Relaxed structures: Y2ZnIn

A uniaxial stress strained Y2ZnIn along [001]. Positive strain is tensile. The atoms and the rest of the lattice relaxed, so that the only stress is the imposed one.

Y2ZnIn (P4/mmm), relaxed in PBEsol (our DFT code):
{"group": "P4/mmm", "cell": {"a": 3.583, "c": 7.359}, "sites": [["In", "1d", 0.5, 0.5, 0.5], ["Y", "2g", 0, 0, 0.2318], ["Zn", "1c", 0.5, 0.5, 0]]}

Y2ZnIn (P4/mmm), relaxed in MS0 (VASP):
{"group": "P4/mmm", "cell": {"a": 3.628, "c": 7.42}, "sites": [["In", "1d", 0.5, 0.5, 0.5], ["Y", "2g", 0, 0, 0.2334], ["Zn", "1c", 0.5, 0.5, 0]]}

Y2ZnIn (P4/mmm), relaxed in LAK (VASP):
{"group": "P4/mmm", "cell": {"a": 3.688, "c": 7.563}, "sites": [["In", "1d", 0.5, 0.5, 0.5], ["Y", "2g", 0, 0, 0.2322], ["Zn", "1c", 0.5, 0.5, 0]]}

Y2ZnIn (P4/mmm), relaxed in HSE06 (our DFT code):
{"group": "P4/mmm", "cell": {"a": 3.659, "c": 7.37}, "sites": [["In", "1d", 0.5, 0.5, 0.5], ["Y", "2g", 0, 0, 0.2331], ["Zn", "1c", 0.5, 0.5, 0]]}

Y2ZnIn (P4/mmm), relaxed in HISS (our DFT code):
{"group": "P4/mmm", "cell": {"a": 3.661, "c": 7.341}, "sites": [["In", "1d", 0.5, 0.5, 0.5], ["Y", "2g", 0, 0, 0.2337], ["Zn", "1c", 0.5, 0.5, 0]]}

Y2ZnIn (P4/mmm), relaxed in vdW-DF-cx (SIESTA):
{"group": "P4/mmm", "cell": {"a": 3.592, "c": 7.352}, "sites": [["In", "1d", 0.5, 0.5, 0.5], ["Y", "2g", 0, 0, 0.2311], ["Zn", "1c", 0.5, 0.5, 0]]}

Y2ZnIn (P4/mmm), -2.4% uniaxial strain along [001], relaxed in r2SCAN (our DFT code):
{"group": "P4/mmm", "cell": {"a": 3.666, "c": 7.239}, "sites": [["In", "1d", 0.5, 0.5, 0.5], ["Y", "2g", 0, 0, 0.2332], ["Zn", "1c", 0.5, 0.5, 0]]}

Y2ZnIn (P4/mmm), -2.4% uniaxial strain along [001], relaxed in PBEsol (our DFT code):
{"group": "P4/mmm", "cell": {"a": 3.615, "c": 7.182}, "sites": [["In", "1d", 0.5, 0.5, 0.5], ["Y", "2g", 0, 0, 0.2326], ["Zn", "1c", 0.5, 0.5, 0]]}

Y2ZnIn (P4/mmm), -2.4% uniaxial strain along [001], relaxed in MS0 (VASP):
{"group": "P4/mmm", "cell": {"a": 3.662, "c": 7.242}, "sites": [["In", "1d", 0.5, 0.5, 0.5], ["Y", "2g", 0, 0, 0.2342], ["Zn", "1c", 0.5, 0.5, 0]]}

Y2ZnIn (P4/mmm), -2.4% uniaxial strain along [001], relaxed in LAK (VASP):
{"group": "P4/mmm", "cell": {"a": 3.722, "c": 7.379}, "sites": [["In", "1d", 0.5, 0.5, 0.5], ["Y", "2g", 0, 0, 0.2331], ["Zn", "1c", 0.5, 0.5, 0]]}

Y2ZnIn (P4/mmm), -2.4% uniaxial strain along [001], relaxed in HSE06 (our DFT code):
{"group": "P4/mmm", "cell": {"a": 3.687, "c": 7.195}, "sites": [["In", "1d", 0.5, 0.5, 0.5], ["Y", "2g", 0, 0, 0.2341], ["Zn", "1c", 0.5, 0.5, 0]]}

Y2ZnIn (P4/mmm), -2.4% uniaxial strain along [001], relaxed in HISS (our DFT code):
{"group": "P4/mmm", "cell": {"a": 3.69, "c": 7.168}, "sites": [["In", "1d", 0.5, 0.5, 0.5], ["Y", "2g", 0, 0, 0.2347], ["Zn", "1c", 0.5, 0.5, 0]]}

Y2ZnIn (P4/mmm), -1.2% uniaxial strain along [001], relaxed in r2SCAN (our DFT code):
{"group": "P4/mmm", "cell": {"a": 3.651, "c": 7.328}, "sites": [["In", "1d", 0.5, 0.5, 0.5], ["Y", "2g", 0, 0, 0.2328], ["Zn", "1c", 0.5, 0.5, 0]]}

Y2ZnIn (P4/mmm), -1.2% uniaxial strain along [001], relaxed in PBEsol (our DFT code):
{"group": "P4/mmm", "cell": {"a": 3.599, "c": 7.27}, "sites": [["In", "1d", 0.5, 0.5, 0.5], ["Y", "2g", 0, 0, 0.2322], ["Zn", "1c", 0.5, 0.5, 0]]}

Y2ZnIn (P4/mmm), -1.2% uniaxial strain along [001], relaxed in MS0 (VASP):
{"group": "P4/mmm", "cell": {"a": 3.643, "c": 7.331}, "sites": [["In", "1d", 0.5, 0.5, 0.5], ["Y", "2g", 0, 0, 0.2337], ["Zn", "1c", 0.5, 0.5, 0]]}

Y2ZnIn (P4/mmm), -1.2% uniaxial strain along [001], relaxed in LAK (VASP):
{"group": "P4/mmm", "cell": {"a": 3.705, "c": 7.47}, "sites": [["In", "1d", 0.5, 0.5, 0.5], ["Y", "2g", 0, 0, 0.2325], ["Zn", "1c", 0.5, 0.5, 0]]}

Y2ZnIn (P4/mmm), -1.2% uniaxial strain along [001], relaxed in HSE06 (our DFT code):
{"group": "P4/mmm", "cell": {"a": 3.672, "c": 7.284}, "sites": [["In", "1d", 0.5, 0.5, 0.5], ["Y", "2g", 0, 0, 0.2336], ["Zn", "1c", 0.5, 0.5, 0]]}

Y2ZnIn (P4/mmm), -1.2% uniaxial strain along [001], relaxed in HISS (our DFT code):
{"group": "P4/mmm", "cell": {"a": 3.675, "c": 7.257}, "sites": [["In", "1d", 0.5, 0.5, 0.5], ["Y", "2g", 0, 0, 0.2341], ["Zn", "1c", 0.5, 0.5, 0]]}

Y2ZnIn (P4/mmm), +1.2% uniaxial strain along [001], relaxed in r2SCAN (our DFT code):
{"group": "P4/mmm", "cell": {"a": 3.618, "c": 7.506}, "sites": [["In", "1d", 0.5, 0.5, 0.5], ["Y", "2g", 0, 0, 0.232], ["Zn", "1c", 0.5, 0.5, 0]]}

Y2ZnIn (P4/mmm), +1.2% uniaxial strain along [001], relaxed in PBEsol (our DFT code):
{"group": "P4/mmm", "cell": {"a": 3.566, "c": 7.447}, "sites": [["In", "1d", 0.5, 0.5, 0.5], ["Y", "2g", 0, 0, 0.2315], ["Zn", "1c", 0.5, 0.5, 0]]}

Y2ZnIn (P4/mmm), +1.2% uniaxial strain along [001], relaxed in MS0 (VASP):
{"group": "P4/mmm", "cell": {"a": 3.614, "c": 7.509}, "sites": [["In", "1d", 0.5, 0.5, 0.5], ["Y", "2g", 0, 0, 0.2331], ["Zn", "1c", 0.5, 0.5, 0]]}

Y2ZnIn (P4/mmm), +1.2% uniaxial strain along [001], relaxed in LAK (VASP):
{"group": "P4/mmm", "cell": {"a": 3.674, "c": 7.652}, "sites": [["In", "1d", 0.5, 0.5, 0.5], ["Y", "2g", 0, 0, 0.2319], ["Zn", "1c", 0.5, 0.5, 0]]}

Y2ZnIn (P4/mmm), +1.2% uniaxial strain along [001], relaxed in HSE06 (our DFT code):
{"group": "P4/mmm", "cell": {"a": 3.644, "c": 7.461}, "sites": [["In", "1d", 0.5, 0.5, 0.5], ["Y", "2g", 0, 0, 0.2327], ["Zn", "1c", 0.5, 0.5, 0]]}

Y2ZnIn (P4/mmm), +1.2% uniaxial strain along [001], relaxed in HISS (our DFT code):
{"group": "P4/mmm", "cell": {"a": 3.646, "c": 7.433}, "sites": [["In", "1d", 0.5, 0.5, 0.5], ["Y", "2g", 0, 0, 0.2332], ["Zn", "1c", 0.5, 0.5, 0]]}

Y2ZnIn (P4/mmm), +2.4% uniaxial strain along [001], relaxed in r2SCAN (our DFT code):
{"group": "P4/mmm", "cell": {"a": 3.603, "c": 7.595}, "sites": [["In", "1d", 0.5, 0.5, 0.5], ["Y", "2g", 0, 0, 0.2315], ["Zn", "1c", 0.5, 0.5, 0]]}

Y2ZnIn (P4/mmm), +2.4% uniaxial strain along [001], relaxed in PBEsol (our DFT code):
{"group": "P4/mmm", "cell": {"a": 3.55, "c": 7.535}, "sites": [["In", "1d", 0.5, 0.5, 0.5], ["Y", "2g", 0, 0, 0.2311], ["Zn", "1c", 0.5, 0.5, 0]]}

Y2ZnIn (P4/mmm), +2.4% uniaxial strain along [001], relaxed in MS0 (VASP):
{"group": "P4/mmm", "cell": {"a": 3.6, "c": 7.598}, "sites": [["In", "1d", 0.5, 0.5, 0.5], ["Y", "2g", 0, 0, 0.2327], ["Zn", "1c", 0.5, 0.5, 0]]}

Y2ZnIn (P4/mmm), +2.4% uniaxial strain along [001], relaxed in LAK (VASP):
{"group": "P4/mmm", "cell": {"a": 3.66, "c": 7.742}, "sites": [["In", "1d", 0.5, 0.5, 0.5], ["Y", "2g", 0, 0, 0.2314], ["Zn", "1c", 0.5, 0.5, 0]]}

Y2ZnIn (P4/mmm), +2.4% uniaxial strain along [001], relaxed in HSE06 (our DFT code):
{"group": "P4/mmm", "cell": {"a": 3.63, "c": 7.549}, "sites": [["In", "1d", 0.5, 0.5, 0.5], ["Y", "2g", 0, 0, 0.2324], ["Zn", "1c", 0.5, 0.5, 0]]}

Y2ZnIn (P4/mmm), +2.4% uniaxial strain along [001], relaxed in HISS (our DFT code):
{"group": "P4/mmm", "cell": {"a": 3.632, "c": 7.521}, "sites": [["In", "1d", 0.5, 0.5, 0.5], ["Y", "2g", 0, 0, 0.233], ["Zn", "1c", 0.5, 0.5, 0]]}

Y2ZnIn (P4/mmm), +2.4% uniaxial strain along [001], relaxed in vdW-DF-cx (SIESTA):
{"group": "P4/mmm", "cell": {"a": 3.561, "c": 7.53}, "sites": [["In", "1d", 0.5, 0.5, 0.5], ["Y", "2g", 0, 0, 0.2301], ["Zn", "1c", 0.5, 0.5, 0]]}

Y2ZnIn (P4/mmm), +2.4% uniaxial strain along [001], other dimensions held, relaxed in r2SCAN (our DFT code):
{"group": "P4/mmm", "cell": {"a": 3.635, "c": 7.595}, "sites": [["In", "1d", 0.5, 0.5, 0.5], ["Y", "2g", 0, 0, 0.232], ["Zn", "1c", 0.5, 0.5, 0]]}

Y2ZnIn (P4/mmm), +2.4% uniaxial strain along [001], other dimensions held, relaxed in PBEsol (our DFT code):
{"group": "P4/mmm", "cell": {"a": 3.583, "c": 7.535}, "sites": [["In", "1d", 0.5, 0.5, 0.5], ["Y", "2g", 0, 0, 0.2315], ["Zn", "1c", 0.5, 0.5, 0]]}

Y2ZnIn (P4/mmm), +2.4% uniaxial strain along [001], other dimensions held, relaxed in MS0 (VASP):
{"group": "P4/mmm", "cell": {"a": 3.628, "c": 7.598}, "sites": [["In", "1d", 0.5, 0.5, 0.5], ["Y", "2g", 0, 0, 0.2331], ["Zn", "1c", 0.5, 0.5, 0]]}

Y2ZnIn (P4/mmm), +2.4% uniaxial strain along [001], other dimensions held, relaxed in LAK (VASP):
{"group": "P4/mmm", "cell": {"a": 3.688, "c": 7.742}, "sites": [["In", "1d", 0.5, 0.5, 0.5], ["Y", "2g", 0, 0, 0.2318], ["Zn", "1c", 0.5, 0.5, 0]]}

Y2ZnIn (P4/mmm), +2.4% uniaxial strain along [001], other dimensions held, relaxed in HSE06 (our DFT code):
{"group": "P4/mmm", "cell": {"a": 3.658, "c": 7.549}, "sites": [["In", "1d", 0.5, 0.5, 0.5], ["Y", "2g", 0, 0, 0.2327], ["Zn", "1c", 0.5, 0.5, 0]]}

Y2ZnIn (P4/mmm), +2.4% uniaxial strain along [001], other dimensions held, relaxed in HISS (our DFT code):
{"group": "P4/mmm", "cell": {"a": 3.66, "c": 7.521}, "sites": [["In", "1d", 0.5, 0.5, 0.5], ["Y", "2g", 0, 0, 0.2333], ["Zn", "1c", 0.5, 0.5, 0]]}
